Relaxed structures: ZrAuGe2

In ZrAuGe2, one Ge atom in 16 (next to 4 Ge and 4 Zr) was replaced by Al or Si. All runs used one cell of 32 atoms, in which the atoms and the lattice relaxed.

ZrAuGe2 (P4/nmm), relaxed in r2SCAN:
{"group": "P4/nmm", "origin": 2, "cell": {"a": 3.908, "c": 9.497}, "sites": [["Au", "2a", 0.25, 0.75, 0], ["Ge", "2b", 0.25, 0.75, 0.5], ["Ge", "2c", 0.25, 0.25, 0.7949], ["Zr", "2c", 0.25, 0.25, 0.2718]]}

ZrAuGe2 (P4/nmm), relaxed in r2SCAN+D3(BJ):
{"group": "P4/nmm", "origin": 2, "cell": {"a": 3.891, "c": 9.42}, "sites": [["Au", "2a", 0.25, 0.75, 0], ["Ge", "2b", 0.25, 0.75, 0.5], ["Ge", "2c", 0.25, 0.25, 0.794], ["Zr", "2c", 0.25, 0.25, 0.2714]]}

ZrAuGe2 (P4/nmm), relaxed in HSE12s:
{"group": "P4/nmm", "origin": 2, "cell": {"a": 3.901, "c": 9.465}, "sites": [["Au", "2a", 0.25, 0.75, 0], ["Ge", "2b", 0.25, 0.75, 0.5], ["Ge", "2c", 0.25, 0.25, 0.7939], ["Zr", "2c", 0.25, 0.25, 0.2716]]}

ZrAuGe2 (P4/nmm), relaxed in HSE06:
{"group": "P4/nmm", "origin": 2, "cell": {"a": 3.903, "c": 9.458}, "sites": [["Au", "2a", 0.25, 0.75, 0], ["Ge", "2b", 0.25, 0.75, 0.5], ["Ge", "2c", 0.25, 0.25, 0.7939], ["Zr", "2c", 0.25, 0.25, 0.2716]]}

Al substituting for Ge (next to 4 Ge and 4 Zr) in ZrAuGe2 (P4/nmm), 1 in 16, relaxed in r2SCAN:
{"group": "I-4m2", "cell": {"a": 7.823, "c": 18.948}, "sites": [["Al", "2a", 0, 0, 0], ["Au", "2c", 0, 0.5, 0.25], ["Au", "2d", 0, 0.5, 0.75], ["Au", "4e", 0, 0, 0.2486], ["Au", "8h", 0.249, 0.251, 0.75], ["Ge", "2b", 0, 0, 0.5], ["Ge", "4f", 0, 0.5, 0.0001], ["Ge", "8g", 0.2462, 0.2462, 0], ["Ge", "8i", 0, 0.2467, 0.8552], ["Ge", "8i", 0, 0.2467, 0.352], ["Zr", "8i", 0, 0.2502, 0.6143], ["Zr", "8i", 0, 0.2557, 0.1162]]}

Al substituting for Ge (next to 4 Ge and 4 Zr) in ZrAuGe2 (P4/nmm), 1 in 16, relaxed in PBEsol:
{"group": "I-4m2", "cell": {"a": 7.796, "c": 18.595}, "sites": [["Al", "2a", 0, 0, 0], ["Au", "2c", 0, 0.5, 0.25], ["Au", "2d", 0, 0.5, 0.75], ["Au", "4e", 0, 0, 0.249], ["Au", "8h", 0.2491, 0.2509, 0.75], ["Ge", "2b", 0, 0, 0.5], ["Ge", "4f", 0, 0.5, 0.5], ["Ge", "8g", 0.2467, 0.2467, 0], ["Ge", "8i", 0, 0.2467, 0.8561], ["Ge", "8i", 0, 0.2469, 0.3536], ["Zr", "8i", 0, 0.2503, 0.6152], ["Zr", "8i", 0, 0.2557, 0.1169]]}

Al substituting for Ge (next to 4 Ge and 4 Zr) in ZrAuGe2 (P4/nmm), 1 in 16, relaxed in r2SCAN+D3(BJ):
{"group": "I-4m2", "cell": {"a": 7.786, "c": 18.808}, "sites": [["Al", "2a", 0, 0, 0], ["Au", "2c", 0, 0.5, 0.25], ["Au", "2d", 0, 0.5, 0.75], ["Au", "4e", 0, 0, 0.2487], ["Au", "8h", 0.249, 0.251, 0.75], ["Ge", "2b", 0, 0, 0.5], ["Ge", "4f", 0, 0.5, 0], ["Ge", "8g", 0.2462, 0.2462, 0], ["Ge", "8i", 0, 0.2466, 0.3526], ["Ge", "8i", 0, 0.2466, 0.8556], ["Zr", "8i", 0, 0.2502, 0.6144], ["Zr", "8i", 0, 0.2558, 0.1163]]}

Al substituting for Ge (next to 4 Ge and 4 Zr) in ZrAuGe2 (P4/nmm), 1 in 16, relaxed in HSE12s:
{"group": "I-4m2", "cell": {"a": 7.81, "c": 18.889}, "sites": [["Al", "2a", 0, 0, 0], ["Au", "2c", 0, 0.5, 0.25], ["Au", "2d", 0, 0.5, 0.75], ["Au", "4e", 0, 0, 0.2489], ["Au", "8h", 0.2492, 0.2508, 0.75], ["Ge", "2b", 0, 0, 0.5], ["Ge", "4f", 0, 0.5, 0.0001], ["Ge", "8g", 0.2467, 0.2467, 0], ["Ge", "8i", 0, 0.2469, 0.8553], ["Ge", "8i", 0, 0.247, 0.3527], ["Zr", "8i", 0, 0.25, 0.6144], ["Zr", "8i", 0, 0.2557, 0.1162]]}

Al substituting for Ge (next to 4 Ge and 4 Zr) in ZrAuGe2 (P4/nmm), 1 in 16, relaxed in HSE06:
{"group": "I-4m2", "cell": {"a": 7.815, "c": 18.873}, "sites": [["Al", "2a", 0, 0, 0], ["Au", "2c", 0, 0.5, 0.25], ["Au", "2d", 0, 0.5, 0.75], ["Au", "4e", 0, 0, 0.249], ["Au", "8h", 0.2492, 0.2508, 0.75], ["Ge", "2b", 0, 0, 0.5], ["Ge", "4f", 0, 0.5, 0.0001], ["Ge", "8g", 0.2467, 0.2467, 0], ["Ge", "8i", 0, 0.2468, 0.8553], ["Ge", "8i", 0, 0.2469, 0.3527], ["Zr", "8i", 0, 0.2501, 0.6144], ["Zr", "8i", 0, 0.2556, 0.1163]]}

Si substituting for Ge (next to 4 Ge and 4 Zr) in ZrAuGe2 (P4/nmm), 1 in 16, relaxed in r2SCAN:
{"group": "I-4m2", "cell": {"a": 7.805, "c": 18.98}, "sites": [["Au", "2c", 0, 0.5, 0.25], ["Au", "2d", 0, 0.5, 0.75], ["Au", "4e", 0, 0, 0.2508], ["Au", "8h", 0.25, 0.25, 0.75], ["Ge", "2b", 0, 0, 0.5], ["Ge", "4f", 0, 0.5, 0.5], ["Ge", "8g", 0.2462, 0.2462, 0], ["Ge", "8i", 0, 0.2505, 0.8528], ["Ge", "8i", 0, 0.2507, 0.3529], ["Si", "2a", 0, 0, 0], ["Zr", "8i", 0, 0.2473, 0.1136], ["Zr", "8i", 0, 0.2497, 0.6138]]}

Si substituting for Ge (next to 4 Ge and 4 Zr) in ZrAuGe2 (P4/nmm), 1 in 16, relaxed in PBEsol:
{"group": "I-4m2", "cell": {"a": 7.78, "c": 18.599}, "sites": [["Au", "2c", 0, 0.5, 0.25], ["Au", "2d", 0, 0.5, 0.75], ["Au", "4e", 0, 0, 0.2507], ["Au", "8h", 0.25, 0.25, 0.75], ["Ge", "2b", 0, 0, 0.5], ["Ge", "4f", 0, 0.5, 0.0001], ["Ge", "8g", 0.2464, 0.2464, 0], ["Ge", "8i", 0, 0.2505, 0.8543], ["Ge", "8i", 0, 0.2508, 0.3544], ["Si", "2a", 0, 0, 0], ["Zr", "8i", 0, 0.2472, 0.1145], ["Zr", "8i", 0, 0.2497, 0.6146]]}

Si substituting for Ge (next to 4 Ge and 4 Zr) in ZrAuGe2 (P4/nmm), 1 in 16, relaxed in r2SCAN+D3(BJ):
{"group": "I-4m2", "cell": {"a": 7.771, "c": 18.825}, "sites": [["Au", "2c", 0, 0.5, 0.25], ["Au", "2d", 0, 0.5, 0.75], ["Au", "4e", 0, 0, 0.2509], ["Au", "8h", 0.25, 0.25, 0.25], ["Ge", "2b", 0, 0, 0.5], ["Ge", "4f", 0, 0.5, 0], ["Ge", "8g", 0.2461, 0.2461, 0], ["Ge", "8i", 0, 0.2504, 0.8532], ["Ge", "8i", 0, 0.2508, 0.3534], ["Si", "2a", 0, 0, 0], ["Zr", "8i", 0, 0.2473, 0.1139], ["Zr", "8i", 0, 0.2499, 0.6139]]}

Si substituting for Ge (next to 4 Ge and 4 Zr) in ZrAuGe2 (P4/nmm), 1 in 16, relaxed in HSE12s:
{"group": "I-4m2", "cell": {"a": 7.791, "c": 18.912}, "sites": [["Au", "2c", 0, 0.5, 0.25], ["Au", "2d", 0, 0.5, 0.75], ["Au", "4e", 0, 0, 0.2507], ["Au", "8h", 0.25, 0.25, 0.25], ["Ge", "2b", 0, 0, 0.5], ["Ge", "4f", 0, 0.5, 0.5], ["Ge", "8g", 0.2463, 0.2463, 0], ["Ge", "8i", 0, 0.2504, 0.8533], ["Ge", "8i", 0, 0.2508, 0.3534], ["Si", "2a", 0, 0, 0], ["Zr", "8i", 0, 0.2473, 0.1137], ["Zr", "8i", 0, 0.2498, 0.6139]]}

Si substituting for Ge (next to 4 Ge and 4 Zr) in ZrAuGe2 (P4/nmm), 1 in 16, relaxed in HSE06:
{"group": "I-4m2", "cell": {"a": 7.795, "c": 18.899}, "sites": [["Au", "2c", 0, 0.5, 0.25], ["Au", "2d", 0, 0.5, 0.75], ["Au", "4e", 0, 0, 0.2508], ["Au", "8h", 0.25, 0.25, 0.25], ["Ge", "2b", 0, 0, 0.5], ["Ge", "4f", 0, 0.5, 0.5], ["Ge", "8g", 0.2463, 0.2463, 0], ["Ge", "8i", 0, 0.2504, 0.8533], ["Ge", "8i", 0, 0.2508, 0.3535], ["Si", "2a", 0, 0, 0], ["Zr", "8i", 0, 0.2472, 0.1137], ["Zr", "8i", 0, 0.2498, 0.6139]]}
